Trigonal Pb2NiSe2Te from first principles

This crystal was built from Pb2MnSe2Te (P3m1; itself made from PbSe by substitution) by replacing Mn by Fe, then replacing Fe by Ni.

Structure relaxed by PBEsol in the program VASP. Relaxed separately: the machine-learned potential MACE-MPA-0.

Computing times, on virtual CPUs of a shared server
Method | k-points | One run
PBEsol (VASP) | 10×10×4 | 3.1 min on 2 CPUs
r2SCAN (VASP) | 10×10×4 | 6.2 min on 4 CPUs
MACE-MPA-0 | n/a | under 1 s on 1 CPU
One run is the wall time to compute the 6-atom cell from scratch, at fixed geometry with those k-points, plus any analysis of its bands, orbitals and charges, which differs between methods.

The density of states is a broadened average over interpolated bands, and can be 20% or more from the value at the Fermi level itself. The properties listed below are for a state with no moment on Ni.

Trigonal, P3m1 (No. 156), with a = 3.831 Å, c = 11.336 Å
Ni 1b (1/3, 2/3, 0.6512)
Se 1b (1/3, 2/3, 0.1770), 1a (0, 0, 0.5497)
Te 1c (2/3, 1/3, 0.7690)
Pb 1a (0, 0, 0.0010), 1c (2/3, 1/3, 0.3521)

Method | Formation energy (eV/atom) | Volume per atom (Å³) | Bulk modulus (GPa) | Density of states at E_F (states/eV per atom)
PBEsol | −0.281 | 24.01 | n/a | 0.53
MACE-MPA-0 | −0.296 | 25.50 | 51 | n/a

It has no band gap in PBEsol.

At 0 K, MACE-MPA-0 finds no imaginary vibration in a supercell of 24 atoms.